Relaxed structures: NbVMn2

The outermost plane of Mn on both faces of a (110) film of NbVMn2 was replaced by Fe, Co or Re. The film has 20 atoms in its cell. They relaxed, at the in-plane lattice that an earlier step gave it.

A (110) film of NbVMn2, about 10 Å thick, relaxed in PBEsol:
20
Lattice="4.1532 0 0 0 5.8736 0 0 0 21.3065" pbc="T T F"
Nb 2.077 2.937 6.398
V 2.077 0 6.596
Mn 0 1.46 6.668
Mn 0 4.414 6.668
V 0 2.937 8.51
Nb 0 0 8.603
Mn 2.077 1.481 8.559
Mn 2.077 4.392 8.559
V 2.077 0 10.653
Mn 0 1.473 10.653
Nb 2.077 2.937 10.653
Mn 0 4.4 10.653
Nb 0 0 12.704
Mn 2.077 1.481 12.748
Mn 2.077 4.392 12.748
V 0 2.937 12.797
Mn 0 1.46 14.639
Mn 0 4.414 14.639
V 2.077 0 14.71
Nb 2.077 2.937 14.909

A (110) film of NbVMn2, about 10 Å thick, relaxed in r2SCAN:
20
Lattice="4.1532 0 0 0 5.8736 0 0 0 21.3065" pbc="T T F"
Nb 2.077 2.937 6.339
V 2.077 0 6.546
Mn 0 1.454 6.613
Mn 0 4.419 6.613
Mn 2.077 1.484 8.539
V 0 2.937 8.486
Mn 2.077 4.389 8.539
Nb 0 0 8.575
V 2.077 0 10.653
Mn 0 1.47 10.653
Nb 2.077 2.937 10.653
Mn 0 4.404 10.653
Nb 0 0 12.732
Mn 2.077 1.484 12.767
V 0 2.937 12.821
Mn 2.077 4.389 12.767
Mn 0 1.454 14.694
Mn 0 4.419 14.694
V 2.077 0 14.76
Nb 2.077 2.937 14.967

A (110) film of NbVMn2, about 10 Å thick, with Fe for the outermost Mn, relaxed in PBEsol:
20
Lattice="4.1532 0 0 0 5.8736 0 0 0 21.5117" pbc="T T F"
Nb 2.077 2.937 6.484
V 2.077 0 6.665
Fe 0 1.457 6.8
Fe 0 4.417 6.8
Mn 2.077 1.484 8.643
V 0 2.937 8.627
Mn 2.077 4.389 8.643
Nb 0 0 8.713
V 2.077 0 10.756
Mn 0 1.475 10.756
Nb 2.077 2.937 10.756
Mn 0 4.399 10.756
Nb 0 0 12.799
Mn 2.077 1.484 12.869
V 0 2.937 12.884
Mn 2.077 4.389 12.869
Fe 0 1.457 14.711
Fe 0 4.417 14.711
V 2.077 0 14.847
Nb 2.077 2.937 15.027

A (110) film of NbVMn2, about 10 Å thick, with Fe for the outermost Mn, relaxed in r2SCAN:
20
Lattice="4.1532 0 0 0 5.8736 0 0 0 21.5117" pbc="T T F"
Nb 2.077 2.937 6.416
V 2.077 0 6.598
Fe 0 1.451 6.754
Fe 0 4.423 6.754
Mn 2.077 1.488 8.618
V 0 2.937 8.599
Mn 2.077 4.386 8.618
Nb 0 0 8.684
V 2.077 0 10.756
Mn 0 1.47 10.756
Nb 2.077 2.937 10.756
Mn 0 4.404 10.756
Nb 0 0 12.827
Mn 2.077 1.488 12.893
V 0 2.937 12.912
Mn 2.077 4.386 12.893
Fe 0 1.451 14.758
Fe 0 4.423 14.758
V 2.077 0 14.913
Nb 2.077 2.937 15.096

A (110) film of NbVMn2, about 10 Å thick, with Co for the outermost Mn, relaxed in PBEsol:
20
Lattice="4.1532 0 0 0 5.8736 0 0 0 21.5117" pbc="T T F"
Nb 2.077 2.937 6.484
V 2.077 0 6.657
Co 0 1.461 6.792
Co 0 4.413 6.792
Mn 2.077 1.488 8.622
Mn 2.077 4.386 8.622
Nb 0 0 8.722
V 0 2.937 8.664
V 2.077 0 10.756
Mn 0 1.48 10.756
Nb 2.077 2.937 10.756
Mn 0 4.393 10.756
Nb 0 0 12.79
V 0 2.937 12.847
Mn 2.077 1.488 12.889
Mn 2.077 4.386 12.889
Co 0 1.461 14.72
Co 0 4.413 14.72
V 2.077 0 14.854
Nb 2.077 2.937 15.027

A (110) film of NbVMn2, about 10 Å thick, with Co for the outermost Mn, relaxed in r2SCAN:
20
Lattice="4.1532 0 0 0 5.8736 0 0 0 21.5117" pbc="T T F"
Nb 2.077 2.937 6.423
V 2.077 0 6.597
Co 0 1.455 6.756
Co 0 4.419 6.756
Mn 2.077 1.49 8.597
V 0 2.937 8.641
Mn 2.077 4.383 8.597
Nb 0 0 8.699
V 2.077 0 10.756
Mn 0 1.475 10.756
Nb 2.077 2.937 10.756
Mn 0 4.399 10.756
Nb 0 0 12.812
Mn 2.077 1.49 12.915
V 0 2.937 12.871
Mn 2.077 4.383 12.915
Co 0 1.455 14.756
Co 0 4.419 14.756
V 2.077 0 14.915
Nb 2.077 2.937 15.089

A (110) film of NbVMn2, about 10 Å thick, with Re for the outermost Mn, relaxed in PBEsol:
20
Lattice="4.1532 0 0 0 5.8736 0 0 0 21.5117" pbc="T T F"
Nb 2.077 2.937 6.332
V 2.077 0 6.622
Re 0 1.424 6.576
Re 0 4.45 6.576
Mn 2.077 1.5 8.646
V 0 2.937 8.626
Mn 2.077 4.374 8.646
Nb 0 0 8.74
V 2.077 0 10.756
Mn 0 1.483 10.756
Nb 2.077 2.937 10.756
Mn 0 4.391 10.756
Nb 0 0 12.772
Mn 2.077 1.5 12.865
V 0 2.937 12.886
Mn 2.077 4.374 12.865
V 2.077 0 14.89
Re 0 1.424 14.936
Re 0 4.45 14.936
Nb 2.077 2.937 15.179

A (110) film of NbVMn2, about 10 Å thick, with Re for the outermost Mn, relaxed in r2SCAN:
20
Lattice="4.1532 0 0 0 5.8736 0 0 0 21.5117" pbc="T T F"
Nb 2.077 2.937 6.255
Re 0 1.426 6.54
Re 0 4.448 6.54
V 2.077 0 6.561
Mn 2.077 1.497 8.626
V 0 2.937 8.596
Mn 2.077 4.377 8.626
Nb 0 0 8.711
V 2.077 0 10.756
Mn 0 1.478 10.756
Nb 2.077 2.937 10.756
Mn 0 4.396 10.756
Nb 0 0 12.801
Mn 2.077 1.497 12.886
V 0 2.937 12.915
Mn 2.077 4.377 12.886
V 2.077 0 14.951
Re 0 1.426 14.972
Re 0 4.448 14.972
Nb 2.077 2.937 15.256
